Relaxed structures from a DFT study of Mn on C's site in C (Fd-3m)

They can include metastable forms and reference structures, such as a clean host or a free molecule. Learned potentials proposed many of the starting structures, and made any amorphous part.

A periodic cell (C127Mn, charge +1, net moment 2 μB), relaxed in HSE06:
128
Lattice="7.1195 -7.1195 0 7.1195 0 7.1195 0 -7.1195 7.1195" pbc="T T T"
C 4.875 -3.986 1.336
C 3.133 -2.242 1.335
C 1.462 -0.563 1.449
C 6.544 -5.645 1.472
C 7.573 -8.482 2.249
C 3.996 -4.893 2.226
C 2.224 -3.119 2.225
C 5.758 -6.67 2.253
C 6.68 -7.564 3.123
C 4.877 -5.783 3.132
C 8.457 -5.787 3.12
C 3.114 -4.004 3.113
C 6.67 -3.985 3.132
C 1.337 -2.241 3.131
C 4.896 -2.225 3.111
C 3.133 -0.447 3.128
C 7.565 -10.236 4.002
C 5.785 -8.455 4.005
C 9.346 -8.456 4.007
C 4.004 -6.674 4.003
C 7.566 -6.673 4.009
C 2.226 -4.893 3.997
C 5.781 -4.893 4.011
C 4.004 -3.115 4.002
C 6.678 -9.344 4.892
C 4.897 -7.565 4.892
C 8.456 -7.567 4.895
C 3.132 -5.783 4.876
C 6.675 -5.785 4.897
C 10.236 -5.784 4.893
C 1.338 -3.987 4.876
C 4.896 -4.005 4.894
C 8.458 -4.005 4.894
C 3.115 -2.226 4.892
C 6.672 -2.245 4.872
C 4.876 -0.448 4.872
C 7.572 -11.987 5.754
C 5.786 -10.233 5.781
C 9.346 -10.23 5.782
C 4.009 -8.455 5.782
C 7.563 -8.454 5.784
C 11.116 -8.456 5.78
C 2.251 -6.67 5.758
C 5.784 -6.676 5.784
C 9.343 -6.674 5.781
C 4.01 -4.894 5.78
C 7.566 -4.896 5.782
C 5.782 -3.122 5.781
C 6.544 -0.585 6.534
C 1.461 -5.667 6.555
C 6.68 -11.115 6.673
C 4.898 -9.345 6.671
C 8.456 -9.342 6.672
C 3.126 -7.565 6.671
C 6.677 -7.564 6.673
C 10.231 -7.565 6.671
C 4.899 -5.784 6.673
C 8.456 -5.786 6.672
C 12.007 -5.786 6.675
C 3.133 -3.989 6.671
C 6.677 -4.009 6.671
C 10.236 -4.006 6.673
C 4.875 -2.245 6.669
C 8.457 -2.234 6.673
Mn 7.524 -13.794 7.562
C 5.757 -11.983 7.567
C 9.372 -11.991 7.559
C 4.004 -10.233 7.561
C 7.564 -10.228 7.564
C 11.123 -10.235 7.563
C 2.252 -8.479 7.565
C 5.784 -8.453 7.561
C 9.343 -8.455 7.563
C 12.876 -8.485 7.558
C 4.01 -6.676 7.562
C 7.564 -6.674 7.562
C 11.118 -6.676 7.562
C 5.786 -4.895 7.563
C 9.343 -4.896 7.561
C 7.564 -3.121 7.562
C 8.457 -11.116 8.45
C 6.675 -9.339 8.453
C 10.235 -9.344 8.452
C 4.9 -7.564 8.453
C 8.456 -7.564 8.451
C 12.007 -7.563 8.451
C 3.128 -5.784 8.452
C 6.677 -5.785 8.452
C 10.233 -5.784 8.452
C 4.897 -4.006 8.452
C 8.456 -4.008 8.452
C 6.678 -2.234 8.452
C 11.128 -12.013 9.344
C 5.782 -10.227 9.343
C 9.344 -10.231 9.343
C 12.903 -10.237 9.342
C 4.01 -8.456 9.343
C 7.566 -8.454 9.341
C 11.122 -8.455 9.342
C 5.786 -6.674 9.342
C 9.344 -6.676 9.341
C 7.564 -4.896 9.341
C 9.373 -13.798 9.365
C 7.564 -11.985 9.37
C 10.235 -11.124 10.232
C 8.457 -9.343 10.232
C 12.017 -9.344 10.232
C 6.676 -7.566 10.228
C 10.236 -7.564 10.231
C 4.897 -5.785 10.232
C 8.457 -5.785 10.228
C 6.676 -4.006 10.231
C 11.123 -13.794 11.121
C 9.344 -12.015 11.124
C 12.904 -12.014 11.12
C 7.566 -10.236 11.122
C 11.124 -10.234 11.122
C 5.781 -8.457 11.114
C 9.346 -8.455 11.119
C 7.565 -6.675 11.116
C 12.016 -11.124 12.012
C 10.237 -9.344 12.012
C 8.456 -7.564 12.003
C 6.678 -5.786 12.003
C 12.875 -13.8 12.872
C 11.123 -12.014 12.902
C 9.346 -10.237 12.902
C 7.564 -8.483 12.874

A periodic cell (C127Mn, net moment 1 μB), relaxed in HSE06:
128
Lattice="7.1195 -7.1195 0 7.1195 0 7.1195 0 -7.1195 7.1195" pbc="T T T"
C 4.878 -3.989 1.33
C 3.138 -2.243 1.33
C 1.463 -0.557 1.443
C 6.55 -5.662 1.456
C 7.578 -8.477 2.245
C 3.998 -4.895 2.224
C 2.228 -3.12 2.223
C 5.753 -6.666 2.252
C 6.678 -7.563 3.116
C 4.877 -5.788 3.131
C 8.459 -5.79 3.116
C 3.116 -4.006 3.111
C 6.679 -3.991 3.128
C 1.336 -2.242 3.126
C 4.899 -2.228 3.11
C 3.137 -0.447 3.129
C 7.568 -10.237 4.003
C 5.787 -8.456 4.003
C 9.347 -8.458 4.007
C 4.005 -6.675 4.002
C 7.567 -6.677 4.003
C 2.229 -4.895 3.997
C 5.784 -4.896 4.008
C 4.006 -3.117 4.002
C 6.678 -9.346 4.892
C 4.899 -7.566 4.891
C 8.458 -7.566 4.893
C 3.137 -5.788 4.875
C 6.679 -5.786 4.893
C 10.236 -5.787 4.891
C 1.335 -3.994 4.878
C 4.9 -4.007 4.893
C 8.458 -4.007 4.892
C 3.115 -2.228 4.892
C 6.678 -2.242 4.876
C 4.877 -0.447 4.872
C 7.578 -11.996 5.761
C 5.787 -10.236 5.782
C 9.346 -10.233 5.781
C 4.011 -8.457 5.782
C 7.567 -8.457 5.782
C 11.117 -8.459 5.779
C 2.259 -6.666 5.755
C 5.789 -6.677 5.781
C 9.345 -6.676 5.782
C 4.014 -4.895 5.78
C 7.566 -4.896 5.782
C 5.784 -3.121 5.781
C 6.551 -0.571 6.547
C 1.461 -5.679 6.562
C 6.678 -11.122 6.674
C 4.9 -9.347 6.672
C 8.457 -9.345 6.672
C 3.129 -7.566 6.671
C 6.679 -7.566 6.671
C 10.234 -7.567 6.672
C 4.903 -5.787 6.671
C 8.457 -5.787 6.671
C 12.007 -5.788 6.672
C 3.136 -3.992 6.673
C 6.678 -4.008 6.672
C 10.236 -4.006 6.671
C 4.877 -2.245 6.674
C 8.459 -2.23 6.675
Mn 7.54 -13.795 7.561
C 5.754 -11.988 7.572
C 9.377 -11.992 7.551
C 4.006 -10.237 7.563
C 7.567 -10.235 7.562
C 11.125 -10.237 7.559
C 2.259 -8.482 7.573
C 5.789 -8.456 7.561
C 9.344 -8.456 7.562
C 12.873 -8.485 7.551
C 4.013 -6.676 7.561
C 7.566 -6.677 7.562
C 11.12 -6.676 7.562
C 5.787 -4.897 7.562
C 9.344 -4.897 7.561
C 7.566 -3.118 7.561
C 8.459 -11.123 8.449
C 6.679 -2.23 8.448
C 6.679 -9.345 8.451
C 10.236 -9.347 8.451
C 4.903 -7.567 8.451
C 8.457 -7.567 8.452
C 12.007 -7.566 8.451
C 3.129 -5.787 8.451
C 6.679 -5.787 8.451
C 10.232 -5.786 8.452
C 4.9 -4.006 8.452
C 8.458 -4.008 8.451
C 11.13 -12.016 9.341
C 5.785 -10.232 9.342
C 9.346 -10.236 9.34
C 12.908 -10.236 9.341
C 4.014 -8.458 9.344
C 7.566 -8.456 9.341
C 11.122 -8.457 9.341
C 5.787 -6.676 9.341
C 9.344 -6.677 9.342
C 7.566 -4.897 9.341
C 9.379 -13.807 9.368
C 7.561 -11.995 9.363
C 10.239 -11.127 10.23
C 8.458 -9.346 10.23
C 12.018 -9.346 10.23
C 6.678 -7.566 10.229
C 10.236 -7.567 10.232
C 4.9 -5.787 10.232
C 8.457 -5.786 10.23
C 6.679 -4.007 10.231
C 11.125 -13.797 11.121
C 9.346 -12.016 11.122
C 12.907 -12.016 11.12
C 7.566 -10.235 11.121
C 11.126 -10.236 11.121
C 5.783 -8.458 11.115
C 9.345 -8.456 11.12
C 7.566 -6.677 11.119
C 12.018 -11.127 12.012
C 10.238 -9.346 12.012
C 8.459 -7.563 12.007
C 6.679 -5.79 12.006
C 12.872 -13.807 12.871
C 11.122 -12.016 12.901
C 9.345 -10.237 12.902
C 7.561 -8.477 12.879

A periodic cell (C127Mn, charge -1), relaxed in HSE06:
128
Lattice="7.1195 -7.1195 0 7.1195 0 7.1195 0 -7.1195 7.1195" pbc="T T T"
C 4.881 -3.99 1.326
C 3.137 -2.246 1.328
C 6.561 -5.671 1.448
C 1.456 -0.565 1.448
C 7.586 -8.486 2.249
C 5.76 -6.663 2.248
C 4.003 -4.896 2.223
C 2.229 -3.123 2.224
C 6.681 -7.568 3.113
C 4.881 -5.794 3.129
C 8.458 -5.79 3.112
C 3.118 -4.01 3.11
C 6.683 -3.99 3.129
C 1.334 -2.246 3.129
C 4.901 -2.227 3.109
C 3.137 -0.444 3.129
C 7.572 -10.236 4.002
C 5.789 -8.456 4.002
C 9.349 -8.46 4.006
C 4.007 -6.675 4.001
C 7.566 -6.677 4
C 2.229 -4.896 3.996
C 5.785 -4.897 4.005
C 4.008 -3.119 4
C 6.678 -9.347 4.891
C 4.899 -7.568 4.891
C 8.458 -7.567 4.891
C 3.137 -5.791 4.873
C 6.678 -5.788 4.892
C 10.238 -5.787 4.892
C 1.334 -3.99 4.873
C 4.901 -4.01 4.892
C 8.459 -4.008 4.891
C 3.119 -2.228 4.891
C 6.681 -2.247 4.872
C 4.881 -0.443 4.873
C 7.586 -11.99 5.752
C 5.789 -10.237 5.782
C 9.349 -10.232 5.778
C 4.008 -8.456 5.783
C 7.568 -8.458 5.781
C 11.122 -8.459 5.779
C 2.255 -6.661 5.753
C 5.787 -6.678 5.782
C 9.347 -6.678 5.781
C 4.012 -4.896 5.779
C 7.567 -4.898 5.782
C 5.784 -3.123 5.779
C 1.456 -5.671 6.553
C 6.561 -0.566 6.553
C 6.681 -11.126 6.671
C 4.899 -9.348 6.671
C 8.458 -9.347 6.671
C 3.119 -7.567 6.671
C 6.679 -7.568 6.67
C 10.238 -7.567 6.672
C 4.899 -5.787 6.671
C 8.46 -5.788 6.67
C 12.018 -5.789 6.672
C 3.137 -3.99 6.674
C 6.678 -4.008 6.671
C 10.239 -4.009 6.671
C 4.881 -2.246 6.675
C 8.458 -2.228 6.672
C 9.373 -11.991 7.544
C 12.88 -8.485 7.547
Mn 7.559 -13.797 7.56
C 5.761 -11.991 7.575
C 4.007 -10.237 7.564
C 7.566 -10.239 7.562
C 11.125 -10.236 7.557
C 2.254 -8.485 7.578
C 5.787 -8.457 7.561
C 9.347 -8.458 7.56
C 4.006 -6.679 7.56
C 7.568 -6.679 7.56
C 11.128 -6.677 7.561
C 5.788 -4.899 7.561
C 9.346 -4.898 7.561
C 7.567 -3.117 7.56
C 8.458 -11.127 8.449
C 12.017 -7.567 8.45
C 3.121 -5.789 8.449
C 6.68 -5.789 8.45
C 4.898 -4.008 8.449
C 6.678 -9.346 8.451
C 10.238 -9.347 8.451
C 4.9 -7.567 8.451
C 8.459 -7.568 8.451
C 10.238 -5.788 8.451
C 8.458 -4.008 8.451
C 6.681 -2.23 8.451
C 11.128 -12.019 9.339
C 5.785 -10.234 9.342
C 9.345 -10.237 9.339
C 12.908 -10.24 9.339
C 4.012 -8.459 9.343
C 7.567 -8.457 9.34
C 11.126 -8.456 9.339
C 5.788 -6.677 9.34
C 9.346 -6.677 9.341
C 7.566 -4.899 9.34
C 9.374 -13.815 9.367
C 7.554 -11.992 9.366
C 10.238 -11.128 10.229
C 8.459 -9.347 10.23
C 12.02 -9.347 10.229
C 6.679 -7.568 10.23
C 10.239 -7.567 10.23
C 4.898 -5.789 10.231
C 8.458 -5.787 10.23
C 6.681 -4.007 10.232
C 11.125 -13.801 11.122
C 9.345 -12.019 11.121
C 12.908 -12.019 11.118
C 7.565 -10.238 11.121
C 11.127 -10.237 11.121
C 5.785 -8.459 11.116
C 9.346 -8.456 11.119
C 7.567 -6.678 11.121
C 12.02 -11.129 12.011
C 10.237 -9.346 12.012
C 8.459 -7.567 12.01
C 6.681 -5.788 12.008
C 12.88 -13.812 12.873
C 11.127 -12.019 12.902
C 9.345 -10.239 12.902
C 7.553 -8.484 12.874

A periodic cell (C127Mn, charge -3), relaxed in HSE06 with forces of up to 0.11 eV/Å left:
128
Lattice="7.1195 -7.1195 0 7.1195 0 7.1195 0 -7.1195 7.1195" pbc="T T T"
C 4.881 -3.993 1.324
C 3.137 -2.25 1.325
C 6.574 -5.699 1.428
C 1.467 -0.607 1.497
C 7.583 -8.476 2.242
C 5.771 -6.658 2.239
C 4.004 -4.9 2.22
C 2.224 -3.122 2.227
C 6.684 -7.567 3.103
C 4.88 -5.795 3.127
C 8.456 -5.793 3.107
C 3.114 -4.01 3.108
C 6.68 -3.993 3.126
C 1.334 -2.261 3.14
C 4.899 -2.229 3.109
C 3.139 -0.442 3.133
C 7.583 -10.238 4.001
C 5.79 -8.455 4.003
C 9.346 -8.464 4.006
C 4.007 -6.67 3.998
C 7.566 -6.679 3.997
C 2.226 -4.892 3.996
C 5.781 -4.897 4.005
C 4.003 -3.118 4
C 6.68 -9.349 4.891
C 4.896 -7.568 4.891
C 8.456 -7.565 4.893
C 3.139 -5.794 4.868
C 6.677 -5.789 4.89
C 10.239 -5.789 4.892
C 1.334 -3.976 4.863
C 4.899 -4.007 4.893
C 8.458 -4.007 4.891
C 3.115 -2.226 4.893
C 6.682 -2.243 4.876
C 4.88 -0.439 4.875
C 2.251 -6.659 5.746
C 7.583 -12 5.76
C 5.791 -10.236 5.784
C 9.344 -10.234 5.774
C 4.005 -8.455 5.783
C 7.568 -8.458 5.781
C 11.125 -8.457 5.781
C 5.785 -6.678 5.781
C 9.346 -6.679 5.78
C 4.007 -4.895 5.778
C 7.565 -4.897 5.782
C 5.781 -3.121 5.779
C 1.463 -5.633 6.507
C 6.575 -0.536 6.574
C 6.684 -11.137 6.672
C 4.897 -9.348 6.67
C 8.456 -9.347 6.673
C 3.106 -7.566 6.673
C 6.677 -7.567 6.671
C 10.241 -7.567 6.671
C 4.894 -5.788 6.671
C 8.457 -5.788 6.67
C 12.025 -5.792 6.674
C 3.136 -3.987 6.677
C 6.676 -4.005 6.672
C 10.237 -4.01 6.672
C 4.882 -2.243 6.679
C 8.457 -2.223 6.675
C 9.369 -11.985 7.54
C 12.892 -8.471 7.542
Mn 7.675 -13.8 7.564
C 5.771 -12.004 7.579
C 4.007 -10.241 7.567
C 7.565 -10.242 7.559
C 11.127 -10.236 7.554
C 2.251 -8.491 7.58
C 5.785 -8.458 7.56
C 9.346 -8.458 7.56
C 3.994 -6.678 7.561
C 7.562 -6.676 7.562
C 11.129 -6.678 7.561
C 5.783 -4.896 7.56
C 9.344 -4.899 7.561
C 7.566 -3.112 7.562
C 8.455 -11.133 8.446
C 6.676 -9.349 8.45
C 4.895 -7.568 8.45
C 8.458 -7.569 8.449
C 12.025 -7.564 8.447
C 3.105 -5.791 8.448
C 10.239 -5.789 8.45
C 8.455 -4.009 8.448
C 10.238 -9.347 8.45
C 6.674 -5.787 8.451
C 4.896 -4.007 8.453
C 6.683 -2.218 8.451
C 11.123 -12.021 9.338
C 5.781 -10.233 9.342
C 9.341 -10.237 9.338
C 12.91 -10.238 9.338
C 4.007 -8.46 9.343
C 7.565 -8.457 9.341
C 11.126 -8.452 9.335
C 5.783 -6.678 9.341
C 9.344 -6.677 9.34
C 7.567 -4.898 9.34
C 9.37 -13.817 9.375
C 7.545 -12.001 9.361
C 10.234 -11.128 10.23
C 8.458 -9.349 10.23
C 12.019 -9.345 10.23
C 6.676 -7.567 10.233
C 10.238 -7.566 10.228
C 4.896 -5.786 10.231
C 8.456 -5.791 10.229
C 6.679 -4.007 10.23
C 11.127 -13.805 11.123
C 9.342 -12.019 11.123
C 12.909 -12.019 11.119
C 7.559 -10.238 11.12
C 11.126 -10.238 11.12
C 5.781 -8.459 11.118
C 9.343 -8.456 11.117
C 7.566 -6.676 11.125
C 12.019 -11.129 12.012
C 10.235 -9.347 12.011
C 8.457 -7.564 12.013
C 6.684 -5.788 12.018
C 12.892 -13.817 12.882
C 11.126 -12.023 12.906
C 9.342 -10.239 12.902
C 7.546 -8.474 12.88

A periodic cell (C127Mn, charge -2, net moment 1 μB), relaxed in HSE06:
128
Lattice="7.1195 -7.1195 0 7.1195 0 7.1195 0 -7.1195 7.1195" pbc="T T T"
C 4.884 -3.994 1.323
C 3.135 -2.247 1.326
C 6.577 -5.695 1.43
C 1.452 -0.603 1.49
C 5.769 -6.66 2.24
C 4.004 -4.897 2.221
C 2.225 -3.123 2.225
C 7.583 -8.489 2.254
C 6.679 -7.568 3.112
C 4.884 -5.795 3.125
C 8.454 -5.791 3.113
C 3.117 -4.01 3.107
C 6.683 -3.992 3.125
C 1.327 -2.252 3.136
C 4.899 -2.226 3.109
C 3.136 -0.443 3.132
C 7.574 -10.235 3.999
C 5.786 -8.454 4.003
C 9.345 -8.461 4.008
C 4.008 -6.67 3.996
C 7.563 -6.678 4
C 2.226 -4.892 3.992
C 5.784 -4.896 4.003
C 4.006 -3.117 4
C 6.676 -9.347 4.89
C 4.894 -7.567 4.891
C 8.455 -7.567 4.892
C 3.138 -5.792 4.867
C 6.675 -5.788 4.892
C 10.238 -5.787 4.891
C 1.328 -3.979 4.863
C 4.9 -4.008 4.891
C 8.457 -4.007 4.891
C 3.117 -2.224 4.893
C 6.683 -2.242 4.875
C 4.884 -0.439 4.877
C 7.584 -11.982 5.745
C 2.248 -6.652 5.744
C 5.786 -10.235 5.783
C 9.345 -10.229 5.776
C 4 -8.453 5.784
C 7.564 -8.457 5.781
C 11.123 -8.457 5.78
C 5.782 -6.677 5.782
C 9.345 -6.677 5.78
C 4.01 -4.894 5.777
C 7.564 -4.898 5.781
C 5.784 -3.12 5.779
C 1.47 -5.616 6.496
C 6.577 -0.543 6.576
C 6.679 -11.127 6.669
C 4.894 -9.347 6.67
C 8.455 -9.345 6.671
C 3.107 -7.562 6.674
C 6.675 -7.567 6.67
C 10.237 -7.565 6.671
C 4.894 -5.787 6.671
C 8.457 -5.787 6.67
C 12.02 -5.79 6.673
C 3.137 -3.985 6.675
C 6.676 -4.008 6.671
C 10.237 -4.008 6.671
C 4.884 -2.241 6.678
C 8.454 -2.228 6.675
Mn 7.663 -13.783 7.548
C 9.368 -11.982 7.535
C 12.888 -8.475 7.543
C 5.769 -12 7.578
C 4.006 -10.24 7.566
C 7.563 -10.238 7.559
C 11.127 -10.232 7.553
C 2.245 -8.488 7.586
C 5.783 -8.456 7.56
C 9.345 -8.456 7.56
C 3.998 -6.678 7.56
C 7.563 -6.677 7.56
C 11.129 -6.677 7.561
C 5.783 -4.897 7.561
C 9.344 -4.898 7.561
C 7.563 -3.116 7.562
C 8.454 -11.126 8.446
C 6.676 -9.347 8.449
C 8.457 -7.567 8.45
C 12.021 -7.565 8.448
C 3.107 -5.791 8.445
C 10.238 -5.788 8.449
C 4.893 -4.007 8.45
C 10.237 -9.346 8.45
C 4.895 -7.566 8.45
C 6.675 -5.787 8.45
C 8.455 -4.009 8.45
C 6.678 -2.227 8.451
C 11.119 -12.02 9.336
C 5.783 -10.234 9.341
C 9.341 -10.236 9.337
C 12.905 -10.238 9.337
C 4.009 -8.459 9.343
C 7.564 -8.456 9.339
C 11.126 -8.454 9.337
C 5.783 -6.676 9.34
C 9.345 -6.677 9.339
C 7.563 -4.897 9.34
C 9.365 -13.822 9.374
C 7.548 -11.998 9.361
C 10.233 -11.128 10.229
C 8.456 -9.347 10.23
C 12.017 -9.346 10.229
C 6.676 -7.566 10.229
C 10.238 -7.567 10.229
C 4.893 -5.786 10.23
C 8.456 -5.787 10.227
C 6.676 -4.006 10.23
C 11.126 -13.803 11.124
C 9.341 -12.02 11.121
C 12.906 -12.019 11.117
C 7.561 -10.237 11.12
C 11.123 -10.236 11.12
C 5.783 -8.457 11.117
C 9.341 -8.454 11.118
C 7.563 -6.675 11.12
C 12.017 -11.128 12.01
C 10.233 -9.345 12.011
C 8.455 -7.563 12.008
C 6.679 -5.786 12.009
C 12.888 -13.814 12.881
C 11.127 -12.019 12.903
C 9.341 -10.237 12.904
C 7.548 -8.476 12.88

A periodic cell (C127Mn, charge +1, net moment 2 μB), relaxed in DD-RSH-CAM:
128
Lattice="7.1195 -7.1195 0 7.1195 0 7.1195 0 -7.1195 7.1195" pbc="T T T"
C 4.876 -3.984 1.334
C 3.133 -2.241 1.334
C 6.538 -5.639 1.478
C 1.467 -0.568 1.454
C 7.574 -8.481 2.249
C 3.998 -4.893 2.224
C 2.226 -3.12 2.224
C 5.756 -6.669 2.253
C 6.678 -7.564 3.122
C 4.875 -5.784 3.133
C 8.457 -5.786 3.124
C 3.115 -4.005 3.113
C 6.673 -3.985 3.133
C 1.336 -2.242 3.128
C 4.895 -2.224 3.112
C 3.133 -0.447 3.129
C 7.566 -10.234 4.003
C 5.784 -8.456 4.005
C 9.344 -8.457 4.007
C 4.003 -6.675 4.004
C 7.564 -6.675 4.008
C 2.226 -4.893 3.998
C 5.781 -4.893 4.01
C 4.003 -3.115 4.003
C 6.678 -9.344 4.893
C 4.898 -7.564 4.894
C 8.457 -7.565 4.896
C 3.133 -5.784 4.876
C 6.676 -5.784 4.895
C 10.235 -5.786 4.893
C 1.335 -3.989 4.875
C 4.895 -4.006 4.893
C 8.456 -4.007 4.894
C 3.115 -2.225 4.892
C 6.672 -2.245 4.872
C 4.876 -0.446 4.872
C 7.574 -11.988 5.757
C 5.783 -10.231 5.782
C 9.344 -10.23 5.78
C 4.008 -8.456 5.781
C 7.564 -8.454 5.783
C 11.117 -8.457 5.78
C 2.253 -6.67 5.758
C 5.787 -6.675 5.783
C 9.343 -6.675 5.784
C 4.01 -4.894 5.781
C 7.564 -4.896 5.784
C 5.781 -3.123 5.78
C 6.539 -0.591 6.527
C 1.468 -5.662 6.551
C 6.678 -11.114 6.672
C 4.898 -9.343 6.673
C 8.457 -9.341 6.672
C 3.128 -7.564 6.673
C 6.677 -7.564 6.672
C 10.233 -7.566 6.672
C 4.9 -5.785 6.671
C 8.455 -5.785 6.673
C 12.005 -5.787 6.673
C 3.133 -3.988 6.67
C 6.675 -4.008 6.672
C 10.235 -4.006 6.673
C 4.876 -2.246 6.671
C 8.457 -2.236 6.673
Mn 7.524 -13.794 7.562
C 5.756 -11.985 7.566
C 9.371 -11.989 7.559
C 4.003 -10.234 7.562
C 7.565 -10.229 7.562
C 11.122 -10.236 7.563
C 2.252 -8.479 7.565
C 5.787 -8.454 7.562
C 9.343 -8.453 7.562
C 12.876 -8.485 7.558
C 4.011 -6.674 7.562
C 7.564 -6.675 7.562
C 11.118 -6.674 7.562
C 5.785 -4.897 7.563
C 9.343 -4.896 7.562
C 7.565 -3.121 7.562
C 8.457 -11.114 8.452
C 6.676 -9.342 8.453
C 10.235 -9.343 8.451
C 4.899 -7.565 8.452
C 8.456 -7.564 8.452
C 12.005 -7.563 8.451
C 3.126 -5.785 8.452
C 6.677 -5.785 8.451
C 10.232 -5.784 8.453
C 4.898 -4.006 8.452
C 8.457 -4.008 8.453
C 6.678 -2.236 8.452
C 11.128 -12.014 9.342
C 5.782 -10.227 9.345
C 9.346 -10.231 9.343
C 12.904 -10.238 9.344
C 4.01 -8.456 9.344
C 7.564 -8.453 9.341
C 11.121 -8.456 9.343
C 5.785 -6.675 9.34
C 9.342 -6.675 9.341
C 7.564 -4.896 9.341
C 9.371 -13.799 9.367
C 7.564 -11.986 9.371
C 10.237 -11.125 10.232
C 8.456 -9.343 10.23
C 12.017 -9.345 10.232
C 6.676 -7.565 10.228
C 10.235 -7.564 10.231
C 4.898 -5.786 10.231
C 8.457 -5.784 10.229
C 6.678 -4.006 10.232
C 11.123 -13.794 11.12
C 9.346 -12.013 11.125
C 12.903 -12.014 11.119
C 7.567 -10.234 11.122
C 11.124 -10.235 11.122
C 5.782 -8.456 11.114
C 9.345 -8.456 11.119
C 7.565 -6.675 11.116
C 12.017 -11.125 12.012
C 10.236 -9.344 12.012
C 8.457 -7.563 12.002
C 6.679 -5.785 12.001
C 12.876 -13.8 12.871
C 11.121 -12.013 12.901
C 9.345 -10.238 12.9
C 7.564 -8.483 12.873

A periodic cell (C127Mn, net moment 1 μB), relaxed in DD-RSH-CAM:
128
Lattice="7.1195 -7.1195 0 7.1195 0 7.1195 0 -7.1195 7.1195" pbc="T T T"
C 4.878 -3.988 1.33
C 3.138 -2.244 1.33
C 1.463 -0.557 1.442
C 6.55 -5.661 1.454
C 7.58 -8.479 2.244
C 5.754 -6.666 2.25
C 3.998 -4.895 2.224
C 2.228 -3.121 2.223
C 6.679 -7.564 3.115
C 4.877 -5.788 3.131
C 8.459 -5.79 3.115
C 3.117 -4.007 3.111
C 6.679 -3.991 3.128
C 1.335 -2.242 3.126
C 4.899 -2.227 3.111
C 3.137 -0.447 3.129
C 7.569 -10.237 4.003
C 5.787 -8.456 4.002
C 9.347 -8.458 4.006
C 4.005 -6.675 4.002
C 7.567 -6.677 4.003
C 2.228 -4.895 3.997
C 5.784 -4.896 4.007
C 4.006 -3.117 4.002
C 6.678 -9.346 4.892
C 4.899 -7.566 4.891
C 8.458 -7.566 4.893
C 3.136 -5.788 4.876
C 6.679 -5.786 4.892
C 10.236 -5.787 4.891
C 1.335 -3.993 4.878
C 4.9 -4.008 4.893
C 8.458 -4.007 4.891
C 3.116 -2.228 4.892
C 6.678 -2.243 4.876
C 4.877 -0.446 4.873
C 7.579 -11.995 5.761
C 5.787 -10.236 5.782
C 9.346 -10.233 5.781
C 4.01 -8.457 5.782
C 7.566 -8.456 5.781
C 11.117 -8.459 5.779
C 2.257 -6.666 5.757
C 5.788 -6.677 5.781
C 9.345 -6.677 5.782
C 4.013 -4.895 5.78
C 7.566 -4.897 5.782
C 5.784 -3.122 5.781
C 6.551 -0.572 6.549
C 1.461 -5.678 6.564
C 6.679 -11.121 6.674
C 4.9 -9.346 6.672
C 8.458 -9.344 6.672
C 3.128 -7.566 6.672
C 6.679 -7.566 6.671
C 10.234 -7.567 6.672
C 4.903 -5.787 6.671
C 8.457 -5.787 6.671
C 12.007 -5.787 6.673
C 3.136 -3.991 6.674
C 6.678 -4.009 6.672
C 10.236 -4.007 6.671
C 4.877 -2.246 6.674
C 8.459 -2.231 6.675
C 9.377 -11.991 7.55
C 12.873 -8.486 7.55
Mn 7.538 -13.795 7.561
C 5.753 -11.986 7.572
C 4.006 -10.236 7.564
C 7.566 -10.234 7.562
C 11.124 -10.237 7.558
C 2.259 -8.483 7.574
C 5.789 -8.456 7.561
C 9.344 -8.456 7.562
C 4.013 -6.677 7.561
C 7.566 -6.677 7.561
C 11.12 -6.677 7.562
C 5.787 -4.897 7.562
C 9.344 -4.897 7.561
C 7.566 -3.119 7.561
C 8.459 -11.122 8.449
C 6.679 -2.232 8.449
C 6.679 -9.344 8.452
C 10.237 -9.347 8.451
C 4.902 -7.567 8.451
C 8.457 -7.566 8.452
C 12.007 -7.566 8.45
C 3.128 -5.787 8.451
C 6.679 -5.787 8.451
C 10.233 -5.787 8.452
C 4.9 -4.006 8.451
C 8.458 -4.009 8.451
C 11.13 -12.016 9.341
C 5.785 -10.231 9.342
C 9.346 -10.236 9.341
C 12.908 -10.237 9.341
C 4.014 -8.458 9.343
C 7.566 -8.456 9.342
C 11.122 -8.457 9.341
C 5.787 -6.676 9.341
C 9.344 -6.677 9.342
C 7.566 -4.898 9.341
C 9.378 -13.807 9.367
C 7.56 -11.994 9.363
C 10.238 -11.127 10.23
C 8.458 -9.346 10.231
C 12.018 -9.346 10.23
C 6.678 -7.566 10.229
C 10.236 -7.567 10.232
C 4.9 -5.787 10.232
C 8.457 -5.786 10.23
C 6.679 -4.007 10.231
C 11.125 -13.797 11.121
C 9.345 -12.017 11.122
C 12.907 -12.017 11.121
C 7.565 -10.236 11.121
C 11.126 -10.236 11.121
C 5.784 -8.458 11.115
C 9.345 -8.456 11.121
C 7.566 -6.677 11.12
C 12.018 -11.127 12.012
C 10.238 -9.346 12.012
C 8.458 -7.563 12.007
C 6.68 -5.789 12.007
C 12.874 -13.806 12.873
C 11.122 -12.016 12.901
C 9.344 -10.237 12.902
C 7.561 -8.478 12.88
